Trigonal PtSnWS6 from first principles

This crystal was built from PtSnMoS6 (P3m1; itself made from SnS2 by substitution) by replacing Mo by W.

How was it computed?
rev-vdW-DF2: plane-wave DFT (VASP), gave the structure

Computing times, on virtual CPUs of a shared server
Method | k-points | One run
rev-vdW-DF2 (VASP) | 11×11×2 | 2.3 min on 2 CPUs
r2SCAN+rVV10 (VASP) | 11×11×2 | 14 min on 2 CPUs
One run is the wall time to compute the 9-atom cell from scratch, at fixed geometry with those k-points, plus any analysis of its bands, orbitals and charges, which differs between methods.

A machine-learned potential finds that this structure, once disturbed, distorts and gains at least 51 meV per atom. The density of states is a broadened average over interpolated bands, and can be 20% or more from the value at the Fermi level itself. The formation energy's elemental references include the S8 molecule.

What does the calculation predict?
Formation energy (eV/atom): rev-vdW-DF2 gives −0.487
Volume per atom (Å³): rev-vdW-DF2 gives 19.93
Density of states at E_F (states/eV per atom): rev-vdW-DF2 gives 0.17

It has no band gap in rev-vdW-DF2, and the states at the Fermi level are mainly W d and S p.

Where are the atoms?
The crystal is trigonal (P3m1). Its primitive cell in extended XYZ format, in Å:
9
Lattice="3.5065 0 0 -1.7533 3.0367 0 0 0 16.8428" pbc="T T T"
S 0 2.024 1.386
S 1.753 1.012 4.048
S 0 2.024 6.883
S 1.753 1.012 9.711
S 0 2.024 12.802
S 1.753 1.012 15.697
W 0 0 5.465
Sn 0 0 11.256
Pt 0 0 0.123